Trigonal K3Na3SbAs2H3 from first principles

This crystal was built from KNaPH (P3m1) by replacing P by Sb, then replacing 66.7% of the Sb by As in an ordered pattern.

Method
The geometry is from r2SCAN (our DFT code, 500 eV cutoff) under symmetry constraints. Single-point runs followed with the hybrid HSE06 (VASP) and the hybrid DSH (our DFT code). Values from PBEsol (our DFT code) follow a separate relaxation.

Computing times, on virtual CPUs of a shared AMD EPYC server
Method | k-points | One run
r2SCAN (our DFT code) | 4×4×4 | 65 s on 1 CPU
PBEsol (our DFT code) | 4×4×4 | 47 s on 1 CPU
r2SCAN+D3(BJ)-ATM (our DFT code) | 4×4×4 | 42 s on 1 CPU
HSE06 (VASP) | 2×2×2 | not given
DSH (our DFT code) | 2×2×2 | 61 s on 1 CPU
One run is the wall time to compute the 12-atom cell from scratch, at fixed geometry with those k-points, plus any analysis of its bands, orbitals and charges, which differs between methods. One run of DSH (our DFT code) leaves out the run for its permittivity.

Spin-orbit coupling is left out of the properties listed below, though the crystal holds Sb. DSH is the doubly screened hybrid on PBE, with full exact exchange at short range, a share 1/ε∞ at long range, and a range that follows from the valence electrons' density. By the cell's electronic permittivity in r2SCAN, 1/ε∞ is 20.9%.

Structure
The crystal is trigonal, R3 (No. 146, hexagonal axes), with a = 8.991 Å, c = 13.481 Å. Its sites are H 3a (0, 0, 0.3849), 3a (0, 0, 0.7115), 3a (0, 0, 0.0586); Na 9b (0.3187, 0.3332, 0.1720); As 3a (0, 0, 0.4994), 3a (0, 0, 0.1732); Sb 3a (0, 0, 0.8405); K 9b (0.0020, 0.3369, 0.0032).

Properties
Property | Method and value
Band gap (eV) | r2SCAN gives 1.24, HSE06 gives 1.45, PBEsol gives 0.76, DSH gives 2.07
Formation energy (eV/atom) | r2SCAN gives −0.417, PBEsol gives −0.307
Volume per atom (Å³) | r2SCAN gives 26.22, PBEsol gives 25.29
Mean static permittivity | r2SCAN gives 12.3
Bulk modulus (GPa) | PBEsol gives 16
Harmonic-mean electron mass (m_e) | r2SCAN gives 0.255, PBEsol gives 0.205
Harmonic-mean hole mass (m_e) | r2SCAN gives 0.85, PBEsol gives 0.79
Mean electronic permittivity | r2SCAN gives 4.78
Shear modulus (GPa) | PBEsol gives 8

In r2SCAN the gap is indirect; the valence edge is mainly As p and Sb p; the conduction edge is mainly K s and Na s.

Stability
At 0 K, r2SCAN finds no imaginary vibration at the zone centre.